Crystal record: Mg2SnSiN4 (Pm)

This crystal was built from MgGeN2 (Cm) by replacing Ge by Sn, then making a 2 + 2 superlattice of Sn and Si (100) planes ({111} on the underlying cubic axes).

HSE06: hybrid DFT (VASP), gave the structure
r2SCAN: meta-GGA DFT (VASP), relaxed for itself
PET-OMAD-S+D3(BJ): machine-learned potential, relaxed for itself

Computing times, on virtual CPUs of a shared Intel Xeon server
Method | k-points | One run
HSE06 (VASP) | 5×3×2 | 8.9 min on 16 CPUs
r2SCAN (VASP) | 7×4×2 | 5.4 min on 1 CPU
SCAN (VASP) | 7×4×2 | 3.5 min on 4 CPUs
DSH (VASP) | 4×2×1 | 4.8 min on 4 CPUs
PET-OMAD-S+D3(BJ) | n/a | under 1 s on 1 CPU
One run is the wall time to compute the 16-atom cell from scratch, at fixed geometry with those k-points, plus any analysis of its bands, orbitals and charges, which differs between methods. One run of DSH (VASP) leaves out the run for its permittivity. Semilocal runs correct the energies, forces and stresses of HSE06 (VASP) for a coarse k-mesh, and a single run's time leaves them out.

The HSE06 k-mesh is coarse, which can put its gap about 0.05 eV off.

Method | Band gap (eV) | Formation energy (eV/atom) | Volume per atom (Å³) | Bulk modulus (GPa)
HSE06 | 2.36 | −0.680 | 12.21 | n/a
r2SCAN | 1.51 | −0.807 | 12.27 | n/a
PET-OMAD-S+D3(BJ) | n/a | −0.821 | 12.07 | 151

In HSE06 the gap is direct in this ordered cell; the valence edge is mainly N p.

At 0 K, PET-OMAD-S+D3(BJ) finds no imaginary vibration in a supercell of 32 atoms.

Monoclinic, Pm (No. 6), with a = 5.777 Å, b = 3.193 Å, c = 10.727 Å, β = 99.2°
N 1a (0.065, 0, 0.1938), 1b (0.115, 1/2, 0.6998), 1a (0.772, 0, 0.4550), 1b (0.827, 1/2, 0.9287), 1b (0.560, 1/2, 0.1781), 1a (0.524, 0, 0.6711), 1b (0.345, 1/2, 0.4523), 1a (0.319, 0, 0.9073)
Mg 1b (0.990, 1/2, 0.5070), 1a (0.010, 0, 0.9917), 1a (0.750, 0, 0.2590), 1b (0.759, 1/2, 0.7408)
Si 1a (0.511, 0, 0.5082), 1a (0.265, 0, 0.7390)
Sn 1b (0.522, 1/2, 0.9862), 1b (0.263, 1/2, 0.2549)